Relaxed structures: TiPdSi

The amount of Zn in TiPdSi was varied, by putting it in place of one Pd atom in cells of 24 and 12 atoms. In each cell the atoms and the lattice relaxed.

TiPdSi (Pnma), relaxed in LDA (Quantum ESPRESSO):
{"group": "Pnma", "cell": {"a": 6.233, "b": 3.724, "c": 7.296}, "sites": [["Pd", "4c", 0.1459, 0.25, 0.4383], ["Si", "4c", 0.246, 0.75, 0.6258], ["Ti", "4c", 0.0299, 0.25, 0.8229]]}

TiPdSi (Pnma), relaxed in MS-PBEl (VASP):
{"group": "Pnma", "cell": {"a": 6.328, "b": 3.775, "c": 7.384}, "sites": [["Pd", "4c", 0.1447, 0.25, 0.4379], ["Si", "4c", 0.2442, 0.75, 0.6257], ["Ti", "4c", 0.0292, 0.25, 0.8234]]}

Zn substituting for Pd in TiPdSi (Pnma), 12.5% Zn, relaxed in r2SCAN (our DFT code):
24
Lattice="-6.3191 3.7755 0.0028 6.3191 3.7755 -0.0028 0.0033 -3.7755 -7.384" pbc="T T T"
Zn -2.221 0.944 -6.938
Pd 4.081 0.944 -6.928
Si 1.612 0.944 -6.47
Si -4.737 0.944 -6.424
Ti -0.194 -0.937 -6.075
Ti -0.194 2.825 -6.075
Ti -3.342 2.807 -4.994
Ti 2.977 2.857 -4.997
Si -1.525 0.944 -4.623
Si 4.765 0.944 -4.628
Pd 0.943 0.944 -4.152
Pd 0.908 4.719 -4.129
Pd -0.913 -0.943 -3.237
Pd -0.913 2.831 -3.237
Si -4.761 2.829 -2.754
Si 1.558 2.834 -2.757
Ti -2.977 0.944 -2.385
Ti 3.359 0.944 -2.418
Ti 0.212 0.944 -1.314
Ti 0.138 4.719 -1.291
Si -1.617 2.816 -0.946
Si 4.702 2.848 -0.949
Pd 2.251 2.804 -0.444
Pd -4.068 2.859 -0.442

Zn substituting for Pd in TiPdSi (Pnma), 12.5% Zn, relaxed in PBEsol (our DFT code):
24
Lattice="-6.2667 3.7603 0.0031 6.2667 3.7603 -0.0031 0.0036 -3.7603 -7.3495" pbc="T T T"
Zn -2.196 0.94 -6.907
Pd 4.048 0.94 -6.899
Si -4.702 0.94 -6.396
Si 1.596 0.94 -6.437
Ti -0.193 -0.934 -6.044
Ti -0.193 2.814 -6.044
Ti -3.318 2.796 -4.974
Ti 2.948 2.845 -4.977
Si -1.517 0.94 -4.598
Si 4.722 0.94 -4.608
Pd 0.935 0.94 -4.129
Pd 0.904 4.7 -4.108
Pd -0.907 -0.941 -3.228
Pd -0.907 2.821 -3.228
Si -4.719 2.818 -2.74
Si 1.547 2.822 -2.743
Ti -2.948 0.94 -2.368
Ti 3.333 0.94 -2.404
Ti 0.212 0.94 -1.311
Ti 0.141 4.7 -1.288
Si -1.601 2.804 -0.944
Si 4.666 2.837 -0.947
Pd -4.037 2.845 -0.435
Pd 2.229 2.795 -0.438

Zn substituting for Pd in TiPdSi (Pnma), 12.5% Zn, relaxed in r2SCAN+D3(BJ)-ATM (our DFT code):
24
Lattice="-6.296 3.7627 0.0026 6.296 3.7627 -0.0026 0.003 -3.7627 -7.3639" pbc="T T T"
Zn -2.212 0.941 -6.919
Pd 4.066 0.941 -6.909
Si 1.605 0.941 -6.451
Si -4.72 0.941 -6.406
Ti -0.194 -0.934 -6.059
Ti -0.194 2.815 -6.059
Ti -3.331 2.797 -4.981
Ti 2.965 2.847 -4.984
Si -1.521 0.941 -4.613
Si 4.746 0.941 -4.616
Pd 0.94 0.941 -4.14
Pd 0.904 4.703 -4.118
Pd -0.911 -0.939 -3.229
Pd -0.911 2.821 -3.229
Si -4.743 2.819 -2.746
Si 1.554 2.825 -2.749
Ti -2.964 0.941 -2.379
Ti 3.347 0.941 -2.411
Ti 0.211 0.941 -1.309
Ti 0.139 4.703 -1.287
Si -1.611 2.807 -0.944
Si 4.685 2.837 -0.946
Pd -4.054 2.85 -0.441
Pd 2.242 2.794 -0.443

Zn substituting for Pd in TiPdSi (Pnma), 12.5% Zn, relaxed in HSE06 (VASP):
24
Lattice="-6.3073 3.755 0.0071 6.3073 3.755 -0.0071 0.0083 -3.755 -7.3755" pbc="T T T"
Zn -2.211 0.939 -6.933
Pd 4.07 0.939 -6.924
Si 1.6 0.939 -6.456
Si -4.738 0.939 -6.408
Ti -0.19 -0.938 -6.068
Ti -0.19 2.816 -6.068
Ti -3.337 2.796 -4.976
Ti 2.97 2.836 -4.983
Si -1.52 0.939 -4.619
Si 4.75 0.939 -4.633
Pd 0.946 0.939 -4.141
Pd 0.91 4.694 -4.126
Pd -0.907 -0.943 -3.238
Pd -0.907 2.82 -3.238
Si -4.743 2.812 -2.739
Si 1.564 2.82 -2.746
Ti -2.967 0.939 -2.385
Ti 3.355 0.939 -2.421
Ti 0.212 0.939 -1.318
Ti 0.141 4.694 -1.288
Si -1.603 2.793 -0.958
Si 4.704 2.84 -0.965
Pd -4.058 2.845 -0.434
Pd 2.25 2.788 -0.441

Zn substituting for Pd in TiPdSi (Pnma), 25% Zn, relaxed in r2SCAN (our DFT code):
12
Lattice="0 -3.7541 0 -6.3348 0 0.0054 0.0065 0 -7.401" pbc="T T T"
Zn -2.223 -2.816 -6.935
Si -4.722 -2.816 -6.451
Ti -0.186 -0.939 -6.091
Ti -3.352 -0.939 -4.978
Si -1.517 -2.816 -4.648
Pd -5.391 -2.816 -4.136
Pd -0.911 -0.939 -3.25
Si -4.778 -0.939 -2.746
Ti -2.963 -2.816 -2.436
Ti -6.186 -2.816 -1.286
Si -1.652 -0.939 -0.971
Pd -4.089 -0.939 -0.446

Zn substituting for Pd in TiPdSi (Pnma), 25% Zn, relaxed in PBEsol (our DFT code):
12
Lattice="0 -3.7405 0 -6.2833 0 0.0077 0.0091 0 -7.3645" pbc="T T T"
Zn -2.197 -2.805 -6.903
Si -4.684 -2.805 -6.418
Ti -0.179 -0.935 -6.057
Ti -3.328 -0.935 -4.954
Si -1.509 -2.805 -4.624
Pd -5.346 -2.805 -4.11
Pd -0.904 -0.935 -3.239
Si -4.735 -0.935 -2.73
Ti -2.935 -2.805 -2.418
Ti -6.133 -2.805 -1.281
Si -1.635 -0.935 -0.967
Pd -4.06 -0.935 -0.44

Zn substituting for Pd in TiPdSi (Pnma), 25% Zn, relaxed in LDA (Quantum ESPRESSO):
12
Lattice="0 -3.7129 0 -6.2277 0 0.0064 0.0075 0 -7.3004" pbc="T T T"
Zn -2.175 -2.785 -6.844
Si -4.646 -2.785 -6.365
Ti -0.18 -0.928 -6.003
Ti -3.299 -0.928 -4.916
Si -1.502 -2.785 -4.585
Pd -5.299 -2.785 -4.077
Pd -0.899 -0.928 -3.211
Si -4.69 -0.928 -2.709
Ti -2.91 -2.785 -2.393
Ti -6.08 -2.785 -1.273
Si -1.618 -0.928 -0.954
Pd -4.023 -0.928 -0.435

Zn substituting for Pd in TiPdSi (Pnma), 25% Zn, relaxed in r2SCAN+D3(BJ)-ATM (our DFT code):
12
Lattice="0 -3.742 0 -6.3113 0 0.005 0.006 0 -7.3795" pbc="T T T"
Zn -2.215 -2.806 -6.916
Si -4.705 -2.806 -6.432
Ti -0.188 -0.935 -6.073
Ti -3.34 -0.935 -4.965
Si -1.514 -2.806 -4.637
Pd -5.371 -2.806 -4.124
Pd -0.909 -0.935 -3.24
Si -4.759 -0.935 -2.738
Ti -2.951 -2.806 -2.428
Ti -6.163 -2.806 -1.283
Si -1.645 -0.935 -0.967
Pd -4.074 -0.935 -0.445

Zn substituting for Pd in TiPdSi (Pnma), 25% Zn, relaxed in HSE06 (VASP):
12
Lattice="0 -3.7327 0 -6.3235 0 0.017 0.0199 0 -7.3974" pbc="T T T"
Zn -2.216 -2.799 -6.935
Si -4.714 -2.799 -6.424
Ti -0.174 -0.933 -6.078
Ti -3.345 -0.933 -4.961
Si -1.519 -2.799 -4.648
Pd -5.382 -2.799 -4.114
Pd -0.895 -0.933 -3.254
Si -4.749 -0.933 -2.73
Ti -2.952 -2.799 -2.435
Ti -6.164 -2.799 -1.282
Si -1.633 -0.933 -0.988
Pd -4.078 -0.933 -0.433
